Relaxed structures: SrAgO2

In SrAgO2, every Ag atom was replaced by Li or Cu. Each began in the structure of SrAgO2, and the atoms and the lattice relaxed within its symmetry.

SrAgO2 (P4/mmm), relaxed in PBEsol+D3(BJ) (GPAW):
{"group": "P4/mmm", "cell": {"a": 4.146, "c": 3.285}, "sites": [["Ag", "1a", 0, 0, 0], ["O", "2f", 0, 0.5, 0], ["Sr", "1d", 0.5, 0.5, 0.5]]}

SrAgO2 (P4/mmm), relaxed in r2SCAN-L (VASP):
{"group": "P4/mmm", "cell": {"a": 4.218, "c": 3.368}, "sites": [["Ag", "1a", 0, 0, 0], ["O", "2f", 0, 0.5, 0], ["Sr", "1d", 0.5, 0.5, 0.5]]}

SrLiO2 (P4/mmm), relaxed in PBEsol (our DFT code):
{"group": "P4/mmm", "cell": {"a": 3.891, "c": 3.426}, "sites": [["Li", "1a", 0, 0, 0], ["O", "2f", 0, 0.5, 0], ["Sr", "1d", 0.5, 0.5, 0.5]]}

SrLiO2 (P4/mmm), relaxed in PBEsol+D3(BJ) (GPAW):
{"group": "P4/mmm", "cell": {"a": 3.886, "c": 3.388}, "sites": [["Li", "1a", 0, 0, 0], ["O", "2f", 0, 0.5, 0], ["Sr", "1d", 0.5, 0.5, 0.5]]}

SrLiO2 (P4/mmm), relaxed in r2SCAN-L (VASP):
{"group": "P4/mmm", "cell": {"a": 3.914, "c": 3.45}, "sites": [["Li", "1a", 0, 0, 0], ["O", "2f", 0, 0.5, 0], ["Sr", "1d", 0.5, 0.5, 0.5]]}

SrLiO2 (P4/mmm), relaxed in r2SCAN+D3(BJ)-ATM (our DFT code):
{"group": "P4/mmm", "cell": {"a": 3.901, "c": 3.438}, "sites": [["Li", "1a", 0, 0, 0], ["O", "2f", 0, 0.5, 0], ["Sr", "1d", 0.5, 0.5, 0.5]]}

SrCuO2 (P4/mmm), relaxed in r2SCAN-L (VASP):
{"group": "P4/mmm", "cell": {"a": 3.928, "c": 3.449}, "sites": [["Cu", "1a", 0, 0, 0], ["O", "2f", 0, 0.5, 0], ["Sr", "1d", 0.5, 0.5, 0.5]]}

SrCuO2 (P4/mmm), relaxed in r2SCAN+D3(BJ)-ATM (our DFT code):
{"group": "P4/mmm", "cell": {"a": 3.898, "c": 3.429}, "sites": [["Cu", "1a", 0, 0, 0], ["O", "2f", 0, 0.5, 0], ["Sr", "1d", 0.5, 0.5, 0.5]]}

SrLiO2 (P4/mmm), held on the lattice of SrAgO2, relaxed in r2SCAN (our DFT code):
{"group": "P4/mmm", "cell": {"a": 4.199, "c": 3.36}, "sites": [["Li", "1a", 0, 0, 0], ["O", "2f", 0, 0.5, 0], ["Sr", "1d", 0.5, 0.5, 0.5]]}

SrLiO2 (P4/mmm), held on the lattice of SrAgO2, relaxed in PBEsol (our DFT code):
{"group": "P4/mmm", "cell": {"a": 4.167, "c": 3.341}, "sites": [["Li", "1a", 0, 0, 0], ["O", "2f", 0, 0.5, 0], ["Sr", "1d", 0.5, 0.5, 0.5]]}

SrLiO2 (P4/mmm), held on the lattice of SrAgO2, relaxed in PBEsol+D3(BJ) (GPAW):
{"group": "P4/mmm", "cell": {"a": 4.146, "c": 3.285}, "sites": [["Li", "1a", 0, 0, 0], ["O", "2f", 0, 0.5, 0], ["Sr", "1d", 0.5, 0.5, 0.5]]}

SrLiO2 (P4/mmm), held on the lattice of SrAgO2, relaxed in r2SCAN-L (VASP):
{"group": "P4/mmm", "cell": {"a": 4.218, "c": 3.368}, "sites": [["Li", "1a", 0, 0, 0], ["O", "2f", 0, 0.5, 0], ["Sr", "1d", 0.5, 0.5, 0.5]]}

SrLiO2 (P4/mmm), held on the lattice of SrAgO2, relaxed in r2SCAN+D3(BJ)-ATM (our DFT code):
{"group": "P4/mmm", "cell": {"a": 4.19, "c": 3.34}, "sites": [["Li", "1a", 0, 0, 0], ["O", "2f", 0, 0.5, 0], ["Sr", "1d", 0.5, 0.5, 0.5]]}
